Computed properties of Ti3ZrBi2P2 (P-3m1)

This crystal was modelled from Hf3ZrBi2P2 (P3m1) by replacing Hf by Ti, then rearranging the Zr and Ti atoms into a pattern of space group P3m1.

Structure relaxed by r2SCAN in our DFT code. Also run on that structure: the hybrid HSE06 (our DFT code). Relaxed separately: PBEsol (our DFT code).

Computing times, on virtual CPUs of a shared Intel Xeon server
Method | k-points | One run
r2SCAN (our DFT code) | 10×10×1 | 2.5 min on 1 CPU
r2SCAN (VASP) | 10×10×1 | not given
PBEsol (our DFT code) | 10×10×1 | 85 s on 1 CPU
r2SCAN+SOC (our DFT code) | 10×10×1 | 3.7 min on 2 CPUs
r2SCAN-L (VASP) | 10×10×1 | not given
HSE06 (our DFT code) | 10×10×1 | 2.8 min on 8 CPUs
One run is the wall time to compute the 16-atom cell from scratch, at fixed geometry with those k-points, plus any analysis of its bands, orbitals and charges, which differs between methods.

The formation energy's elemental references include orthorhombic P. HSE06 tends to make a metal's bands too wide and its moments too large, so a GGA is often nearer to measurement. The density of states is a broadened average over interpolated bands, and can be 20% or more from the value at the Fermi level itself. The k-mesh alone can make changes of about 3% in the density of states, so its trend here is hardly resolved.

Property | r2SCAN | HSE06 | PBEsol
Formation energy (eV/atom) | −0.915 | n/a | −0.895
Volume per atom (Å³) | 19.60 | n/a | 19.03
Bulk modulus (GPa) | n/a | n/a | 115
Density of states within 0.4 eV of E_F (states/eV per atom) | 0.48 | 0.36 | 0.51

It has no band gap in r2SCAN, and the states at the Fermi level are mainly Ti d. It has none in HSE06 either.

At 0 K, PBEsol finds no imaginary vibration at the zone centre. In r2SCAN another ordering, of space group P3m1, lies 3 meV/atom lower.

{"space_group": "P-3m1 (No. 164)", "abc_angstrom": [3.724, 3.724, 26.11], "angles": [90, 90, 120], "sites": [["P", "1a", 0, 0, 0], ["P", "1b", 0, 0, 0.5], ["P", "2c", 0, 0, 0.2566], ["Ti", "2d", 0.6667, 0.3333, 0.2102], ["Ti", "2d", 0.3333, 0.6667, 0.3029], ["Zr", "2d", 0.6667, 0.3333, 0.0536], ["Ti", "2d", 0.3333, 0.6667, 0.4536], ["Bi", "2d", 0.3333, 0.6667, 0.1358], ["Bi", "2d", 0.6667, 0.3333, 0.3783]]}